Relaxed structures: Ta2MoHg

In Ta2MoHg, every Hg atom was replaced by Ga or Cd. Each began in the structure of Ta2MoHg, and the atoms and the lattice relaxed within its symmetry.

Ta2MoGa (Fm-3m), held on the lattice of Ta2MoHg, relaxed in PBEsol (GPAW):
{"group": "Fm-3m", "cell": {"a": 6.543}, "sites": [["Ga", "4a", 0, 0, 0], ["Mo", "4b", 0, 0, 0.5], ["Ta", "8c", 0.25, 0.25, 0.25]]}
